Relaxed structures: MoSe2

The amount of Nb in a sheet of MoSe2 was varied, by putting it in place of one Mo atom in cells of 36, 21 and 12 atoms. In each cell the atoms and the in-plane lattice relaxed.

Nb substituting for Mo in a sheet of MoSe2, 8.33% Nb, relaxed in PBEsol (GPAW):
36
Lattice="0 11.3464 0 -9.8263 -5.6732 0 0 0 16.3089" pbc="T T F"
Se -6.518 -3.763 6.471
Se -8.189 -0.953 6.495
Se -4.904 -0.94 6.488
Se -1.631 -0.942 6.495
Se -6.551 1.881 6.488
Se -3.285 1.896 6.488
Se -0.032 1.91 6.471
Se -8.189 4.69 6.471
Se -4.919 4.731 6.495
Se -1.647 4.733 6.488
Se -3.266 7.569 6.488
Se 0 7.554 6.488
Nb -8.189 -4.728 8.154
Mo -6.536 -1.879 8.154
Mo -3.27 -1.888 8.154
Mo -8.189 0.939 8.154
Mo -4.913 0.946 8.154
Mo -1.656 0.952 8.154
Mo -6.548 3.763 8.154
Mo -3.281 3.785 8.154
Mo -0.015 3.795 8.154
Mo -4.895 6.626 8.154
Mo -1.638 6.619 8.154
Mo -0.003 9.436 8.154
Se -6.518 -3.763 9.838
Se -8.189 -0.953 9.814
Se -4.904 -0.94 9.82
Se -1.631 -0.942 9.814
Se -6.551 1.881 9.82
Se -3.285 1.896 9.82
Se -0.032 1.91 9.838
Se -8.189 4.69 9.838
Se -4.919 4.731 9.814
Se -1.647 4.733 9.82
Se -3.266 7.569 9.82
Se 0 7.554 9.82

Nb substituting for Mo in a sheet of MoSe2, 14.3% Nb, spin-polarized, relaxed in PBEsol (GPAW):
21
Lattice="-1.6414 8.5287 0 -6.5654 -5.6858 0 0 0 16.3089" pbc="T T F"
Se -6.602 -3.769 6.48
Se -4.917 -0.967 6.49
Se -1.628 -0.932 6.49
Se -6.566 1.853 6.48
Se -3.303 1.899 6.49
Se -1.641 4.738 6.478
Se -4.887 4.759 6.48
Mo -6.579 -1.87 8.154
Mo -3.255 -1.87 8.154
Mo -4.916 0.911 8.154
Mo -1.677 0.959 8.154
Nb -6.565 3.791 8.154
Mo -3.254 3.789 8.154
Mo -1.657 6.609 8.154
Se -6.602 -3.769 9.829
Se -4.917 -0.967 9.819
Se -1.628 -0.932 9.819
Se -6.566 1.853 9.829
Se -3.303 1.899 9.819
Se -1.641 4.738 9.831
Se -4.887 4.759 9.829

Nb substituting for Mo in a sheet of MoSe2, 25% Nb, relaxed in PBEsol (GPAW):
12
Lattice="6.59 0 0 -3.295 5.7071 0 0 0 16.3089" pbc="T T F"
Se -0.021 1.915 6.471
Se 3.316 1.915 6.471
Se -1.648 4.732 6.471
Se 1.648 4.756 6.501
Nb 1.648 0.951 8.154
Mo 4.943 0.957 8.154
Mo -0.005 3.802 8.154
Mo 3.3 3.802 8.154
Se -0.021 1.915 9.838
Se 3.316 1.915 9.838
Se -1.648 4.732 9.838
Se 1.648 4.756 9.808
